Crystal record: W2MoCrC4 (P-62m)

W2MoCrC4 was derived from W2MoCrN4 (P-6m2; itself made from MoN by substitution) by rearranging the Cr and Mo atoms into a pattern of space group P-62m, then replacing N by C.

Our DFT code relaxed the cell in PBEsol, with our DFT code's soft PAW datasets, plane waves to 420 eV, Gaussian smearing of 0.1 eV. That geometry also served for the hybrid HSE06 (our DFT code). A copy was also relaxed with the machine-learned potential PET-OMat-S.

Computing times, on virtual CPUs of a shared AMD EPYC server
Method | k-points | One run
PBEsol (our DFT code) | 8×8×3 | 57 s on 1 CPU
r2SCAN (our DFT code) | 8×8×3 | 48 s on 1 CPU
HSE12s (our DFT code) | 5×5×2 | 68 s on 4 CPUs
HSE06 (our DFT code) | 8×8×3 | 61 s on 12 CPUs
HSE06 (VASP) | 5×5×2 | not given
PET-OMat-S | n/a | under 1 s on 1 CPU
PBEsol+DMFT (w2dynamics) | 8×8×4 | not given
One run is the wall time to compute the 24-atom cell from scratch, at fixed geometry with those k-points, plus any analysis of its bands, orbitals and charges, which differs between methods. DMFT's k-points and times are for primitive cells, which can have fewer atoms, and one run covers its bands and all the iterations of its loop.

The properties listed below are for a state with no moment on Cr. The formation energy's elemental references include diamond-cubic C. HSE06 tends to make a metal's bands too wide and its moments too large, so a GGA is often nearer to measurement. The density of states is a broadened average over interpolated bands, and can be 20% or more from the value at the Fermi level itself.

Formation energy (eV/atom): PBEsol gives −0.056, PET-OMat-S gives −0.018
Volume per atom (Å³): PBEsol gives 9.80, PET-OMat-S gives 10.04
Bulk modulus (GPa): PET-OMat-S gives 344
Density of states within 0.4 eV of E_F (states/eV per atom): PBEsol gives 0.34, HSE06 gives 0.25

It has no band gap in PBEsol, and the states at the Fermi level are mainly W d and Cr d. It has none in HSE06 either. Dynamical mean-field theory (PBEsol+DMFT in w2dynamics; U = 5.7 eV and J = 0.7 eV on Cr d; U = 3.7 eV and J = 0.53 eV on Mo d) describes the paramagnet at 600 K. Such results depend on U and J. The paramagnet is a Fermi liquid. It has a mass enhancement of 1.1 and no large unscreened d moment.

At 0 K, PET-OMat-S finds no imaginary vibration at the zone centre.

data_W2MoCrC4
_symmetry_space_group_name_H-M 'P-62m'
_symmetry_Int_Tables_number 189
_cell_length_a 4.941
_cell_length_b 4.941
_cell_length_c 11.124
_cell_angle_alpha 90
_cell_angle_beta 90
_cell_angle_gamma 120
loop_
_atom_site_label
_atom_site_fract_x
_atom_site_fract_y
_atom_site_fract_z
C1 0 0.3273 0.1219
C2 0 0.6594 0.3832
Cr1 0.3333 0.6667 0.5
Mo1 0 0 0.5
Mo2 0.3333 0.6667 0
Cr2 0 0 0
W1 0.3333 0.6667 0.2534
W2 0 0 0.2502